Orthorhombic MnGaF5 from first principles

The starting structure is that of MnAlF5 (Cmcm), with Al replaced by Ga.

Method
VASP relaxed the atoms and the lattice in PBE+U, with PBE PAW potentials (F, Mn_pv, Ga_d), a 520 eV cutoff, Gaussian smearing of 0.05 eV, U = 3.9 eV on Mn d and 5×3×2 k-points along the computed cell's own vectors. r2SCAN was run once at that geometry, with no U, from the same starting spins. The spins are collinear and spin–orbit coupling is left out, so no moment has an orbital part. An atom's moment is the part within a sphere round it, so the atoms' moments needn't add up to the cell's. In a test, such moments on V to Ni lay typically 0.2 to 0.4 μB from measured ordered moments. In a test, a search of spin orders like the one below ended with antiparallel spins for three in four known antiferromagnets, and with parallel ones for seven in eight ferromagnets.

Computing times, on virtual CPUs of a shared Intel Xeon server
Method | k-points | Work | Runs | Total CPU time
PBE+U (VASP) | 5×3×2 | 1 cell of 28 atoms, relaxed | 8 | 6.1 h
r2SCAN (VASP) | 5×3×2 | 1 cell of 28 atoms, fixed geometry | 1 | 2 h
A total includes any relaxation, mostly from another method's geometry, and further runs for band edges, spin states, other properties or references, whose cells and meshes can differ.

A machine-learned potential finds that the relaxed structure, once disturbed, distorts and gains about 8 meV per atom or more. The PBE+U formation energy is against the pure elements, each relaxed by the same method but with no U on Mn. It includes the fitted corrections of Wang et al. (2021) that the Materials Project uses: −0.462 eV for each F and −1.668 eV for each Mn. In a test on known compounds, such values lay typically 0.05 eV per atom from measured enthalpies, and over 0.18 in one case of ten. It doesn't show whether the crystal is stable against other compounds.

Structure
The crystal is orthorhombic (Cmcm). Its 28-atom cell in fractional coordinates:
a, b, c = 5.458, 7.584, 9.839 Å; α, β, γ = 90°, 90°, 69.67°
F 0.3662 0.1584 0.75
F 0.6338 0.3416 0.25
F 0.8616 0.0346 0.1097
F 0.1384 0.4654 0.8903
F 0.3341 0.1665 0.3864
F 0.6659 0.3335 0.6136
F 0.6659 0.3335 0.8864
F 0.3341 0.1665 0.1136
F 0.8616 0.0346 0.3903
F 0.1384 0.4654 0.6097
F 0.3662 0.6584 0.75
F 0.6338 0.8416 0.25
F 0.8616 0.5346 0.1097
F 0.1384 0.9654 0.8903
F 0.3341 0.6665 0.3864
F 0.6659 0.8335 0.6136
F 0.6659 0.8335 0.8864
F 0.3341 0.6665 0.1136
F 0.8616 0.5346 0.3903
F 0.1384 0.9654 0.6097
Mn 0 0.25 0
Mn 0 0.25 0.5
Mn 0 0.75 0
Mn 0 0.75 0.5
Ga 0.4078 0.3981 0.75
Ga 0.5922 0.1019 0.25
Ga 0.4078 0.8981 0.75
Ga 0.5922 0.6019 0.25

Spin moments in μB, in the same order of atoms:
PBE+U: 0.00 0.00 0.00 0.00 −0.02 −0.02 0.02 0.02 0.00 0.00 0.00 0.00 0.00 0.00 0.02 0.02 −0.02 −0.02 0.00 0.00 4.69 −4.69 −4.69 4.69 0.00 0.00 0.00 0.00
r2SCAN: 0.00 0.00 0.00 0.00 −0.02 −0.02 0.02 0.02 0.00 0.00 0.00 0.00 0.00 0.00 0.02 0.02 −0.02 −0.02 0.00 0.00 4.64 −4.64 −4.64 4.64 0.00 0.00 0.00 0.00

Results
Property | Method and value
Net spin moment of the 28-atom cell | PBE+U gives 0.00 μB, r2SCAN gives 0.00 μB
Formation energy | PBE+U gives −2.937 eV/atom
Volume | PBE+U gives 13.64 Å³ per atom

In PBE+U the state given has antiparallel spins that cancel, and a gap at the computed k-points. Its spins started with sizes of 5 μB on Mn. The cell was doubled to hold this order. The crystal was first relaxed from a start with parallel spins, and two other patterns of signs were then tried at that geometry. The lower lay 4 meV per atom of Mn below the first state, so it was relaxed in its turn and is the one given. The first had parallel spins, with a net moment of 20.00 μB for this cell. So small a difference leaves the true order open. The relaxation kept the symmetry of the atoms and their starting spins. Any distortions of under 0.02 Å were then averaged out.